Relaxed structures: Zr6Ta3Ir2Rh

Biaxial strain was applied to Zr6Ta3Ir2Rh in the (100) plane. Positive strain is tensile. Indices refer to the conventional cell of the ordered crystal (Cmmm). On the tetragonal axes of the simpler crystal in which Ir and Rh aren't told apart, (100) is of the type {110}. The atoms and the rest of the lattice relaxed, so that the only stress is the imposed one.

Zr6Ta3Ir2Rh (Cmmm), relaxed in PBEsol (our DFT code):
{"group": "Cmmm", "cell": {"a": 4.649, "b": 13.954, "c": 6.82}, "sites": [["Ir", "4j", 0, 0.1656, 0.5], ["Rh", "2c", 0, 0.5, 0.5], ["Ta", "2b", 0, 0.5, 0], ["Ta", "4i", 0, 0.1664, 0], ["Zr", "4k", 0, 0, 0.2636], ["Zr", "8n", 0, 0.3331, 0.2637]]}

Zr6Ta3Ir2Rh (Cmmm), relaxed in SG4 (VASP):
{"group": "Cmmm", "cell": {"a": 4.649, "b": 13.949, "c": 6.846}, "sites": [["Ir", "4j", 0, 0.1657, 0.5], ["Rh", "2c", 0, 0.5, 0.5], ["Ta", "2b", 0, 0.5, 0], ["Ta", "4i", 0, 0.1663, 0], ["Zr", "4k", 0, 0, 0.2642], ["Zr", "8n", 0, 0.3331, 0.2642]]}

Zr6Ta3Ir2Rh (Cmmm), relaxed in HSE06 (our DFT code):
{"group": "Cmmm", "cell": {"a": 4.641, "b": 13.914, "c": 7.029}, "sites": [["Ir", "4j", 0, 0.1658, 0.5], ["Rh", "2c", 0, 0.5, 0.5], ["Ta", "2b", 0, 0.5, 0], ["Ta", "4i", 0, 0.1659, 0], ["Zr", "4k", 0, 0, 0.2671], ["Zr", "8n", 0, 0.333, 0.2664]]}

Zr6Ta3Ir2Rh (Cmmm), +0.75% biaxial strain in the (100) plane, relaxed in PBEsol (our DFT code):
{"group": "Cmmm", "cell": {"a": 4.614, "b": 14.058, "c": 6.871}, "sites": [["Ir", "4j", 0, 0.1655, 0.5], ["Rh", "2c", 0, 0.5, 0.5], ["Ta", "2b", 0, 0.5, 0], ["Ta", "4i", 0, 0.1663, 0], ["Zr", "4k", 0, 0, 0.264], ["Zr", "8n", 0, 0.333, 0.264]]}

Zr6Ta3Ir2Rh (Cmmm), +0.75% biaxial strain in the (100) plane, relaxed in SG4 (VASP):
{"group": "Cmmm", "cell": {"a": 4.615, "b": 14.053, "c": 6.897}, "sites": [["Ir", "4j", 0, 0.1656, 0.5], ["Rh", "2c", 0, 0.5, 0.5], ["Ta", "2b", 0, 0.5, 0], ["Ta", "4i", 0, 0.1663, 0], ["Zr", "4k", 0, 0, 0.2646], ["Zr", "8n", 0, 0.333, 0.2646]]}

Zr6Ta3Ir2Rh (Cmmm), +0.75% biaxial strain in the (100) plane, relaxed in r2SCAN (our DFT code):
{"group": "Cmmm", "cell": {"a": 4.64, "b": 14.116, "c": 7.01}, "sites": [["Ir", "4j", 0, 0.1653, 0.5], ["Rh", "2c", 0, 0.5, 0.5], ["Ta", "2b", 0, 0.5, 0], ["Ta", "4i", 0, 0.1662, 0], ["Zr", "4k", 0, 0, 0.2659], ["Zr", "8n", 0, 0.3329, 0.2656]]}

Zr6Ta3Ir2Rh (Cmmm), +0.75% biaxial strain in the (100) plane, relaxed in HSE06 (our DFT code):
{"group": "Cmmm", "cell": {"a": 4.611, "b": 14.017, "c": 7.082}, "sites": [["Ir", "4j", 0, 0.1657, 0.5], ["Rh", "2c", 0, 0.5, 0.5], ["Ta", "2b", 0, 0.5, 0], ["Ta", "4i", 0, 0.1658, 0], ["Zr", "4k", 0, 0, 0.2676], ["Zr", "8n", 0, 0.3329, 0.2667]]}

Zr6Ta3Ir2Rh (Cmmm), +1.5% biaxial strain in the (100) plane, relaxed in PBEsol (our DFT code):
{"group": "Cmmm", "cell": {"a": 4.58, "b": 14.163, "c": 6.922}, "sites": [["Ir", "4j", 0, 0.1653, 0.5], ["Rh", "2c", 0, 0.5, 0.5], ["Ta", "2b", 0, 0.5, 0], ["Ta", "4i", 0, 0.1662, 0], ["Zr", "4k", 0, 0, 0.2645], ["Zr", "8n", 0, 0.333, 0.2644]]}

Zr6Ta3Ir2Rh (Cmmm), +1.5% biaxial strain in the (100) plane, relaxed in SG4 (VASP):
{"group": "Cmmm", "cell": {"a": 4.581, "b": 14.158, "c": 6.949}, "sites": [["Ir", "4j", 0, 0.3346, 0.5], ["Rh", "2d", 0, 0, 0.5], ["Ta", "2a", 0, 0, 0], ["Ta", "4i", 0, 0.3338, 0], ["Zr", "4l", 0, 0.5, 0.2652], ["Zr", "8n", 0, 0.1671, 0.265]]}

Zr6Ta3Ir2Rh (Cmmm), +1.5% biaxial strain in the (100) plane, relaxed in r2SCAN (our DFT code):
{"group": "Cmmm", "cell": {"a": 4.606, "b": 14.221, "c": 7.062}, "sites": [["Ir", "4j", 0, 0.3349, 0.5], ["Rh", "2d", 0, 0, 0.5], ["Ta", "2a", 0, 0, 0], ["Ta", "4i", 0, 0.3339, 0], ["Zr", "4l", 0, 0.5, 0.2664], ["Zr", "8n", 0, 0.1671, 0.266]]}

Zr6Ta3Ir2Rh (Cmmm), +1.5% biaxial strain in the (100) plane, relaxed in HSE06 (our DFT code):
{"group": "Cmmm", "cell": {"a": 4.58, "b": 14.121, "c": 7.135}, "sites": [["Ir", "4j", 0, 0.1656, 0.5], ["Rh", "2c", 0, 0.5, 0.5], ["Ta", "2b", 0, 0.5, 0], ["Ta", "4i", 0, 0.1657, 0], ["Zr", "4k", 0, 0, 0.268], ["Zr", "8n", 0, 0.3328, 0.2671]]}

Zr6Ta3Ir2Rh (Cmmm), +2.25% biaxial strain in the (100) plane, relaxed in PBEsol (our DFT code):
{"group": "Cmmm", "cell": {"a": 4.546, "b": 14.268, "c": 6.973}, "sites": [["Ir", "4j", 0, 0.1651, 0.5], ["Rh", "2c", 0, 0.5, 0.5], ["Ta", "2b", 0, 0.5, 0], ["Ta", "4i", 0, 0.1661, 0], ["Zr", "4k", 0, 0, 0.265], ["Zr", "8n", 0, 0.3329, 0.2648]]}

Zr6Ta3Ir2Rh (Cmmm), +2.25% biaxial strain in the (100) plane, relaxed in SG4 (VASP):
{"group": "Cmmm", "cell": {"a": 4.548, "b": 14.263, "c": 7.0}, "sites": [["Ir", "4j", 0, 0.1652, 0.5], ["Rh", "2c", 0, 0.5, 0.5], ["Ta", "2b", 0, 0.5, 0], ["Ta", "4i", 0, 0.1661, 0], ["Zr", "4k", 0, 0, 0.2657], ["Zr", "8n", 0, 0.3329, 0.2654]]}

Zr6Ta3Ir2Rh (Cmmm), +2.25% biaxial strain in the (100) plane, relaxed in r2SCAN (our DFT code):
{"group": "Cmmm", "cell": {"a": 4.572, "b": 14.326, "c": 7.114}, "sites": [["Ir", "4j", 0, 0.1649, 0.5], ["Rh", "2c", 0, 0.5, 0.5], ["Ta", "2b", 0, 0.5, 0], ["Ta", "4i", 0, 0.166, 0], ["Zr", "4k", 0, 0, 0.267], ["Zr", "8n", 0, 0.3328, 0.2664]]}

Zr6Ta3Ir2Rh (Cmmm), +2.25% biaxial strain in the (100) plane, relaxed in HSE06 (our DFT code):
{"group": "Cmmm", "cell": {"a": 4.547, "b": 14.226, "c": 7.188}, "sites": [["Ir", "4j", 0, 0.3345, 0.5], ["Rh", "2d", 0, 0, 0.5], ["Ta", "2a", 0, 0, 0], ["Ta", "4i", 0, 0.3345, 0], ["Zr", "4l", 0, 0.5, 0.2685], ["Zr", "8n", 0, 0.1673, 0.2674]]}

Zr6Ta3Ir2Rh (Cmmm), +2.25% biaxial strain in the (100) plane, other dimensions held, relaxed in PBEsol (our DFT code):
{"group": "Cmmm", "cell": {"a": 4.649, "b": 14.268, "c": 6.973}, "sites": [["Ir", "4j", 0, 0.1651, 0.5], ["Rh", "2c", 0, 0.5, 0.5], ["Ta", "2b", 0, 0.5, 0], ["Ta", "4i", 0, 0.1662, 0], ["Zr", "4k", 0, 0, 0.2651], ["Zr", "8n", 0, 0.3329, 0.2652]]}

Zr6Ta3Ir2Rh (Cmmm), +2.25% biaxial strain in the (100) plane, other dimensions held, relaxed in SG4 (VASP):
{"group": "Cmmm", "cell": {"a": 4.649, "b": 14.263, "c": 7.0}, "sites": [["Ir", "4j", 0, 0.3348, 0.5], ["Rh", "2d", 0, 0, 0.5], ["Ta", "2a", 0, 0, 0], ["Ta", "4i", 0, 0.3338, 0], ["Zr", "4l", 0, 0.5, 0.2657], ["Zr", "8n", 0, 0.1672, 0.2658]]}

Zr6Ta3Ir2Rh (Cmmm), +2.25% biaxial strain in the (100) plane, other dimensions held, relaxed in r2SCAN (our DFT code):
{"group": "Cmmm", "cell": {"a": 4.673, "b": 14.326, "c": 7.114}, "sites": [["Ir", "4j", 0, 0.1649, 0.5], ["Rh", "2c", 0, 0.5, 0.5], ["Ta", "2b", 0, 0.5, 0], ["Ta", "4i", 0, 0.1662, 0], ["Zr", "4k", 0, 0, 0.2669], ["Zr", "8n", 0, 0.3328, 0.2668]]}

Zr6Ta3Ir2Rh (Cmmm), +2.25% biaxial strain in the (100) plane, other dimensions held, relaxed in HSE06 (our DFT code):
{"group": "Cmmm", "cell": {"a": 4.64, "b": 14.226, "c": 7.188}, "sites": [["Ir", "4j", 0, 0.1655, 0.5], ["Rh", "2c", 0, 0.5, 0.5], ["Ta", "2b", 0, 0.5, 0], ["Ta", "4i", 0, 0.1657, 0], ["Zr", "4k", 0, 0, 0.2684], ["Zr", "8n", 0, 0.3327, 0.2677]]}
